Relaxed structures: Mg7In

In Mg7In, one In atom in 4 was replaced by Zn or Ag. All runs used one cell of 32 atoms, in which the atoms and the lattice relaxed.

Mg7In (C2/m), relaxed in HSE06:
{"group": "C2/m", "cell": {"a": 6.377, "b": 6.346, "c": 9.539, "beta": 109.0}, "sites": [["In", "2b", 0, 0.5, 0], ["Mg", "2a", 0, 0, 0], ["Mg", "4i", 0.2479, 0, 0.4962], ["Mg", "8j", 0.1273, 0.2499, 0.7539]]}

Mg7In (C2/m), relaxed in HSE03:
{"group": "C2/m", "cell": {"a": 6.383, "b": 6.352, "c": 9.542, "beta": 109.02}, "sites": [["In", "2b", 0, 0.5, 0], ["Mg", "2a", 0, 0, 0], ["Mg", "4i", 0.248, 0, 0.4964], ["Mg", "8j", 0.1271, 0.25, 0.7536]]}

Zn substituting for In in Mg7In (C2/m), 1 in 4, relaxed in r2SCAN:
{"group": "C2/m", "cell": {"a": 12.631, "b": 12.59, "c": 9.444, "beta": 109.17}, "sites": [["In", "2a", 0, 0, 0], ["In", "4e", 0.25, 0.25, 0], ["Mg", "4g", 0, 0.2537, 0], ["Mg", "4i", 0.1262, 0.5, 0.505], ["Mg", "4i", 0.1262, 0, 0.5037], ["Mg", "4i", 0.2464, 0.5, 0], ["Mg", "8j", 0.0622, 0.3772, 0.758], ["Mg", "8j", 0.0641, 0.1254, 0.7551], ["Mg", "8j", 0.1243, 0.2502, 0.4975], ["Mg", "8j", 0.1831, 0.3773, 0.2425], ["Mg", "8j", 0.1862, 0.1253, 0.2447], ["Zn", "2b", 0, 0.5, 0]]}

Zn substituting for In in Mg7In (C2/m), 1 in 4, relaxed in PBEsol:
{"group": "C2/m", "cell": {"a": 12.62, "b": 12.572, "c": 9.429, "beta": 109.2}, "sites": [["In", "2a", 0, 0, 0], ["In", "4e", 0.25, 0.25, 0], ["Mg", "4g", 0, 0.2535, 0], ["Mg", "4i", 0.126, 0, 0.5032], ["Mg", "4i", 0.1261, 0.5, 0.5047], ["Mg", "4i", 0.2466, 0.5, 0], ["Mg", "8j", 0.0622, 0.3772, 0.7579], ["Mg", "8j", 0.0641, 0.1253, 0.755], ["Mg", "8j", 0.1244, 0.2501, 0.4979], ["Mg", "8j", 0.1832, 0.3772, 0.2426], ["Mg", "8j", 0.1862, 0.1253, 0.2448], ["Zn", "2b", 0, 0.5, 0]]}

Zn substituting for In in Mg7In (C2/m), 1 in 4, relaxed in HSE06:
{"group": "C2/m", "cell": {"a": 12.71, "b": 12.645, "c": 9.504, "beta": 109.08}, "sites": [["In", "2a", 0, 0, 0], ["In", "4e", 0.25, 0.25, 0], ["Mg", "4g", 0, 0.253, 0], ["Mg", "4i", 0.126, 0, 0.5037], ["Mg", "4i", 0.1263, 0.5, 0.5047], ["Mg", "4i", 0.2472, 0.5, 0.9999], ["Mg", "8j", 0.0624, 0.3768, 0.7574], ["Mg", "8j", 0.064, 0.1252, 0.7551], ["Mg", "8j", 0.1242, 0.25, 0.4974], ["Mg", "8j", 0.1836, 0.3769, 0.243], ["Mg", "8j", 0.1862, 0.1252, 0.245], ["Zn", "2b", 0, 0.5, 0]]}

Ag substituting for In in Mg7In (C2/m), 1 in 4, relaxed in r2SCAN:
{"group": "C2/m", "cell": {"a": 12.612, "b": 12.598, "c": 9.459, "beta": 109.3}, "sites": [["Ag", "2b", 0, 0.5, 0], ["In", "2a", 0, 0, 0], ["In", "4e", 0.25, 0.25, 0], ["Mg", "4g", 0, 0.2538, 0], ["Mg", "4i", 0.1261, 0, 0.5038], ["Mg", "4i", 0.1261, 0.5, 0.5056], ["Mg", "4i", 0.2463, 0.5, 0], ["Mg", "8j", 0.062, 0.3773, 0.7576], ["Mg", "8j", 0.064, 0.1254, 0.7551], ["Mg", "8j", 0.1242, 0.2502, 0.4976], ["Mg", "8j", 0.1832, 0.3775, 0.2431], ["Mg", "8j", 0.1862, 0.1253, 0.2444]]}

Ag substituting for In in Mg7In (C2/m), 1 in 4, relaxed in PBEsol:
{"group": "C2/m", "cell": {"a": 12.603, "b": 12.579, "c": 9.435, "beta": 109.42}, "sites": [["Ag", "2b", 0, 0.5, 0], ["In", "2a", 0, 0, 0], ["In", "4e", 0.25, 0.25, 0], ["Mg", "4g", 0, 0.2541, 0], ["Mg", "4i", 0.126, 0.5, 0.5057], ["Mg", "4i", 0.1261, 0, 0.5034], ["Mg", "4i", 0.2459, 0.5, 0], ["Mg", "8j", 0.0618, 0.3774, 0.7578], ["Mg", "8j", 0.0641, 0.1254, 0.7551], ["Mg", "8j", 0.1243, 0.2503, 0.4978], ["Mg", "8j", 0.183, 0.3776, 0.2429], ["Mg", "8j", 0.1862, 0.1254, 0.2443]]}

Ag substituting for In in Mg7In (C2/m), 1 in 4, relaxed in HSE06:
{"group": "C2/m", "cell": {"a": 12.677, "b": 12.651, "c": 9.521, "beta": 109.24}, "sites": [["Ag", "2b", 0, 0.5, 0], ["In", "2a", 0, 0, 0], ["In", "4e", 0.25, 0.25, 0], ["Mg", "4g", 0, 0.2531, 0], ["Mg", "4i", 0.1261, 0, 0.5039], ["Mg", "4i", 0.1262, 0.5, 0.5055], ["Mg", "4i", 0.2469, 0.5, 0.9998], ["Mg", "8j", 0.0621, 0.377, 0.7566], ["Mg", "8j", 0.0638, 0.1252, 0.755], ["Mg", "8j", 0.1242, 0.2501, 0.4974], ["Mg", "8j", 0.1836, 0.3773, 0.2438], ["Mg", "8j", 0.1862, 0.1251, 0.2447]]}

Ag substituting for In in Mg7In (C2/m), 1 in 4, relaxed in HSE03:
{"group": "C2/m", "cell": {"a": 12.688, "b": 12.664, "c": 9.524, "beta": 109.28}, "sites": [["Ag", "2b", 0, 0.5, 0], ["In", "2a", 0, 0, 0], ["In", "4e", 0.25, 0.25, 0], ["Mg", "4g", 0, 0.2532, 0], ["Mg", "4i", 0.126, 0, 0.5037], ["Mg", "4i", 0.1262, 0.5, 0.5054], ["Mg", "4i", 0.2468, 0.5, 0.9998], ["Mg", "8j", 0.062, 0.377, 0.7565], ["Mg", "8j", 0.0638, 0.1252, 0.7547], ["Mg", "8j", 0.1242, 0.2501, 0.4975], ["Mg", "8j", 0.1837, 0.3773, 0.244], ["Mg", "8j", 0.1863, 0.1252, 0.245]]}
